Computed properties of Na2In3Br4Cl (C2/m)

This crystal was derived from Na2Tl3Br5 (C2/m) by replacing Tl by In, then replacing 20% of the Br by Cl in an ordered pattern.

Structure relaxed by r2SCAN in our DFT code. Also run on that structure: the hybrid HSE06 (our DFT code). Relaxed separately: PBEsol (our DFT code).

Computing times, on virtual CPUs of a shared AMD EPYC server
Method | k-points | One run
r2SCAN (our DFT code) | 6×6×6 | 1.9 min on 1 CPU
PBEsol (our DFT code) | 6×6×6 | 67 s on 1 CPU
mBEEF (VASP) | 6×6×6 | not given
HSE06 (our DFT code) | 3×3×3 | 38 s on 2 CPUs
One run is the wall time to compute the 10-atom cell from scratch, at fixed geometry with those k-points, plus any analysis of its bands, orbitals and charges, which differs between methods.

The formation energy's elemental references include the Br2 molecule.

Monoclinic, C2/m (No. 12), with a = 14.447 Å, b = 4.394 Å, c = 11.467 Å, β = 120.9°
Na 4i (0.4024, 0, 0.5838)
Cl 2c (0, 0, 1/2)
Br 4i (0.1933, 0, 0.3313), 4i (0.4140, 0, 0.1364)
In 2a (0, 0, 0), 4i (0.2061, 0, 0.7868)

Na has 4 Br at 2.92 to 3.01 and 2 Cl at 3.02 Å.

Property | r2SCAN | HSE06 | PBEsol
Band gap (eV) | 2.05 | 2.42 | 1.57
Formation energy (eV/atom) | −1.251 | n/a | −1.089
Volume per atom (Å³) | 31.24 | n/a | 30.06
Mean static permittivity | 24.5 | n/a | 18.9
Bulk modulus (GPa) | n/a | n/a | 18
Harmonic-mean hole mass (m_e) | n/a | n/a | 0.84

In r2SCAN the gap is indirect; the valence edge is mainly Br p and In s. Local-orbital BLYP in the program SIESTA disagrees on the volume per atom, giving 34.77 Å³.

At 0 K, r2SCAN finds no imaginary vibration at the zone centre, though the machine-learned potential PET-MAD-S 1.6 finds it unstable, with imaginary vibration in a supercell of 80 atoms (down to 35i cm⁻¹). Its r2SCAN energy of mixing from Na2In3Br5 and Na2In3Cl5 in the C2/m structure is +7 meV/atom.